Relaxed structures: ScAlN2

Films of ScAlN2 were cut with (001) or (101) faces. Each has the bulk's composition, and bare surfaces. Indices refer to the conventional cell of the ordered crystal (I41/amd). On the cubic axes of the simpler crystal in which Al and Sc aren't told apart, (001) is of the type {100} and (101) is of the type {210}. The in-plane lattice was held at the bulk's, and all atoms relaxed.

The (001) surface of ScAlN2 (I41/amd), 8.4 Å film, relaxed in PBEsol (Quantum ESPRESSO):
16
Lattice="4.3507 0 0 0 4.3507 0 0 0 19.461" pbc="T T F"
Sc 0 2.175 6.529
N 2.175 2.175 6.505
N 0 0 6.683
Al 2.175 0 6.712
N 2.175 0 8.625
Al 0 0 8.687
N 0 2.175 8.744
Sc 2.175 2.175 8.674
N 0 0 10.717
Sc 2.175 0 10.787
Al 0 2.175 10.774
N 2.175 2.175 10.836
Al 2.175 2.175 12.749
N 0 2.175 12.778
Sc 0 0 12.932
N 2.175 0 12.956

The (101) surface of ScAlN2 (I41/amd), 7.7 Å film, relaxed in PBEsol (Quantum ESPRESSO):
16
Lattice="5.1856 0.0009 0 -1.8258 3.9491 0 0 0 19.7577" pbc="T T F"
N 1.906 0.881 6.507
Sc 1.024 2.87 6.463
N 2.544 3.573 7.541
Al 3.321 1.535 7.618
Al 0.859 0.397 8.12
N -0.165 2.32 8.201
N 2.407 1.113 9.31
Sc 1.537 3.107 9.417
Sc 4.122 1.906 10.341
N 3.252 3.9 10.448
Al 1.44 0.666 11.638
N 0.639 2.692 11.557
Al 2.338 3.477 12.14
N 3.115 1.44 12.217
N 0.393 0.182 13.251
Sc -0.551 2.142 13.295
